Crystal record: Mg3Zn3S2Te2Se2 (Cm)

This crystal was modelled from Mg3Zn3S2Te4 (Cm; itself made from ZnTe by substitution) by replacing 50% of the Te by Se in an ordered pattern.

Method
Our DFT code relaxed the cell in r2SCAN, with our DFT code's soft PAW datasets, plane waves to 500 eV, Gaussian smearing of 0.02 eV. A copy was also relaxed with the hybrid HSE06 (our DFT code) and PBEsol (our DFT code).

Computing times, on virtual CPUs of a shared Intel Xeon server
Method | k-points | One run
r2SCAN (our DFT code) | 6×3×6 | 3.1 min on 2 CPUs
PBEsol (our DFT code) | 6×3×6 | 3.2 min on 1 CPU
r2SCAN+D3(BJ)+SOC (our DFT code) | 6×3×6 | 4 min on 6 CPUs
DD-RSH-CAM (our DFT code) | 3×2×3 | 2.3 min on 2 CPUs
HSE06 (our DFT code) | 4×2×4 | 4.1 min on 2 CPUs
One run is the wall time to compute the 12-atom cell from scratch, at fixed geometry with those k-points, plus any analysis of its bands, orbitals and charges, which differs between methods. One run of DD-RSH-CAM (our DFT code) leaves out the run for its permittivity. Semilocal runs correct the energies, forces and stresses of HSE06 (our DFT code) for a coarse k-mesh, and a single run's time leaves them out.

Spin-orbit coupling is left out of the properties listed below, though the crystal holds Te. The formation energy's elemental references include the S8 molecule. The HSE06 k-mesh is coarse, which can put its gap about 0.05 eV off.

Structure
The crystal is monoclinic (Cm). Its primitive cell in fractional coordinates:
a, b, c = 4.158, 8.353, 9.249 Å; α, β, γ = 103.37°, 102.99°, 90°
Mg 0.5136 0.7651 0.0271
Mg 0.8192 0.4405 0.6383
Mg 0.5048 0.2368 0.0095
S 0.0888 0.7918 0.1775
S 0.7399 0.6392 0.4797
Zn 0.1605 0.0674 0.321
Zn 0.8336 0.8961 0.6673
Zn 0.1675 0.5992 0.3349
Te 0.7482 0.111 0.4965
Te 0.4173 0.4623 0.8346
Se 0.4146 0.9439 0.8292
Se 0.0922 0.2968 0.1844

Properties
Property | r2SCAN | HSE06 | PBEsol
Band gap (eV) | 1.56 | 1.97 | 0.96
Formation energy (eV/atom) | −1.029 | −1.017 | −0.827
Volume per atom (Å³) | 25.34 | 25.56 | 24.95
Mean static permittivity | 8.6 | n/a | n/a

In r2SCAN the gap is direct; the valence edge is mainly Te p. The hybrid DD-RSH-CAM in our DFT code disagrees on the band gap, giving 2.53 eV. VdW-DF2 in the program VASP disagrees on the volume per atom, giving 27.58 Å³.

Stability
At 0 K, r2SCAN finds no imaginary vibration at the zone centre. Its r2SCAN energy of mixing from Mg3Zn3S2Te4 and Mg3Zn3S2Se4 in the Cm structure is +28 meV/atom.